Crystal record: W3Ni2 (P4/mmm)

This crystal was modelled from Fe3Ni2 (P4/mmm) by replacing Fe by W.

Method
Structure relaxed by PBE in the program VASP. Relaxed separately: the machine-learned potential SevenNet-0.

Computing times, on virtual CPUs of a shared server
Method | k-points | One run
PBE (VASP) | 12×12×2 | 2.6 min on 8 CPUs
revTPSS (VASP) | 12×12×2 | 49 min on 4 CPUs
SevenNet-0 | n/a | under 1 s on 1 CPU
One run is the wall time to compute the 10-atom cell from scratch, at fixed geometry with those k-points, plus any analysis of its bands, orbitals and charges, which differs between methods.

A machine-learned potential finds that this structure, once disturbed, distorts and gains at least 11 meV per atom. The density of states is a broadened average over interpolated bands, and can be 20% or more from the value at the Fermi level itself. The properties listed below are for a state with no moment on Ni.

Structure
{"space_group": "P4/mmm (No. 123)", "abc_angstrom": [2.679, 2.679, 19.53], "angles": [90, 90, 90], "sites": [["W", "2g", 0, 0, 0.117], ["W", "2g", 0, 0, 0.3086], ["W", "1b", 0, 0, 0.5], ["W", "1c", 0.5, 0.5, 0], ["Ni", "2h", 0.5, 0.5, 0.2119], ["Ni", "2h", 0.5, 0.5, 0.4044]]}

Properties
Property | Method and value
Formation energy (eV/atom) | PBE gives 0.113, SevenNet-0 gives −0.015
Volume per atom (Å³) | PBE gives 14.02, SevenNet-0 gives 13.99
Bulk modulus (GPa) | SevenNet-0 gives 297
Density of states at E_F (states/eV per atom) | PBE gives 0.84

It has no band gap in PBE, and the states at the Fermi level are mainly W d and Ni d. The force field EAM has no result, as it relaxes the crystal to another structure.

Stability
At 0 K, SevenNet-0 finds no imaginary vibration at the zone centre. In PBE it is unstable against its elements.